Relaxed structures: Ag3As

One point defect at a time was put into Ag3As: As vacancy; As interstitial; Ag interstitial. The perfect cell has 24 atoms. Its lattice was held, and the atoms relaxed.

Ag3As (P63/mmc), relaxed in r2SCAN (VASP):
{"group": "P6_3/mmc", "cell": {"a": 5.881, "c": 4.739}, "sites": [["Ag", "6h", 0.1657, 0.3314, 0.25], ["As", "2d", "1/3", "2/3", 0.75]]}

A neutral As vacancy in Ag3As (P63/mmc), 24-atom cell, relaxed in r2SCAN (VASP):
{"group": "R32", "cell": {"a": 10.187, "c": 14.216}, "sites": [["Ag", "9d", 0, 0.1675, 0], ["Ag", "9e", 0, 0.4977, 0.5], ["Ag", "18f", 0.002, 0.167, 0.6645], ["Ag", "18f", 0.0072, 0.5032, 0.1662], ["As", "6c", 0, 0, 0.1698], ["As", "9d", 0, 0.6604, 0]]}

A neutral As vacancy in Ag3As (P63/mmc), 24-atom cell, relaxed in PBE (VASP):
{"group": "R32", "cell": {"a": 10.262, "c": 14.342}, "sites": [["Ag", "9d", 0, 0.4978, 0], ["Ag", "9e", 0, 0.167, 0.5], ["Ag", "18f", 0.0011, 0.1665, 0.1647], ["Ag", "18f", 0.0061, 0.5032, 0.6666], ["As", "6c", 0, 0, 0.3306], ["As", "9e", 0, 0.6608, 0.5]]}

A neutral As interstitial in Ag3As (P63/mmc), 24-atom cell, relaxed in r2SCAN (VASP):
25
Lattice="-2.9406 5.0933 4.7386 -2.9406 -5.0933 4.7386 5.8812 0 4.7386" pbc="T T T"
Ag 1.439 1.057 3.308
Ag -0.119 -1.788 3.424
Ag -1.357 0.785 3.892
Ag 1.224 -0.783 5.535
As 2.762 1.813 5.58
Ag -2.187 4.344 5.634
As -0.117 -3.34 5.696
Ag 0.072 1.806 5.95
Ag -3.359 -3.231 6.156
Ag -1.536 -0.968 6.172
As -2.604 1.49 6.209
Ag 3.926 -0.61 6.373
As -0.439 3.817 7.678
Ag 1.802 0.618 7.84
Ag 3.315 3.272 7.809
Ag 0.33 -1.805 8.085
Ag -4.375 0.779 8.208
As -2.906 -1.668 8.437
Ag -1.068 0.834 8.403
Ag 1.583 -4.627 8.562
As 3.043 -1.827 8.622
As 1.123 2.717 9.225
Ag 1.356 -0.368 10.369
Ag -1.459 -0.747 10.623
Ag -0.449 1.827 11.095

A neutral As interstitial in Ag3As (P63/mmc), 24-atom cell, relaxed in PBE (VASP):
25
Lattice="-2.9623 5.1308 4.7805 -2.9623 -5.1308 4.7805 5.9246 0 4.7805" pbc="T T T"
Ag 1.456 1.039 3.341
Ag -0.147 -1.804 3.473
Ag -1.369 0.811 3.913
Ag 1.252 -0.796 5.572
As 2.792 1.856 5.614
Ag -2.14 4.38 5.707
As -0.179 -3.404 5.752
Ag 0.07 1.829 5.989
Ag -3.367 -3.246 6.201
Ag -1.557 -0.947 6.191
As -2.638 1.532 6.263
Ag 3.971 -0.603 6.42
As -0.451 3.767 7.814
Ag 1.82 0.621 7.874
Ag 3.36 3.307 7.869
Ag 0.304 -1.813 8.126
Ag -4.429 0.785 8.26
As -2.882 -1.645 8.515
Ag -1.075 0.862 8.486
Ag 1.571 -4.682 8.637
As 3.045 -1.842 8.69
As 1.241 2.672 9.386
Ag 1.344 -0.368 10.433
Ag -1.504 -0.742 10.743
Ag -0.49 1.853 11.195

A neutral Ag interstitial in Ag3As (P63/mmc), 24-atom cell, relaxed in r2SCAN (VASP):
{"group": "P-1", "cell": {"a": 7.553, "b": 7.553, "c": 7.553, "alpha": 84.81, "beta": 84.81, "gamma": 84.81}, "sites": [["Ag", "1c", 0, 0.5, 0], ["Ag", "2i", 0.0682, 0.9264, 0.3145], ["Ag", "2i", 0.0713, 0.2848, 0.3403], ["Ag", "2i", 0.0913, 0.8406, 0.9416], ["Ag", "2i", 0.2574, 0.5944, 0.4039], ["Ag", "2i", 0.2678, 0.1439, 0.9126], ["Ag", "2i", 0.3389, 0.5947, 0.7517], ["Ag", "2i", 0.3429, 0.419, 0.1001], ["Ag", "2i", 0.4078, 0.068, 0.2508], ["Ag", "2i", 0.4201, 0.2681, 0.5491], ["As", "2i", 0.0894, 0.3766, 0.689], ["As", "2i", 0.2751, 0.926, 0.5937], ["As", "2i", 0.3919, 0.7621, 0.0924]]}

A neutral Ag interstitial in Ag3As (P63/mmc), 24-atom cell, relaxed in PBE (VASP):
{"group": "P-1", "cell": {"a": 7.613, "b": 7.613, "c": 7.613, "alpha": 84.75, "beta": 84.75, "gamma": 84.75}, "sites": [["Ag", "1d", 0.5, 0, 0], ["Ag", "2i", 0.0718, 0.2508, 0.4106], ["Ag", "2i", 0.0752, 0.6867, 0.9292], ["Ag", "2i", 0.1439, 0.912, 0.268], ["Ag", "2i", 0.1594, 0.059, 0.9093], ["Ag", "2i", 0.2673, 0.5527, 0.4233], ["Ag", "2i", 0.2842, 0.3403, 0.0716], ["Ag", "2i", 0.4029, 0.2491, 0.6611], ["Ag", "2i", 0.4085, 0.5962, 0.7437], ["Ag", "2i", 0.4208, 0.0971, 0.3435], ["As", "2i", 0.0696, 0.4066, 0.7261], ["As", "2i", 0.2351, 0.9057, 0.6095], ["As", "2i", 0.3766, 0.6862, 0.09]]}
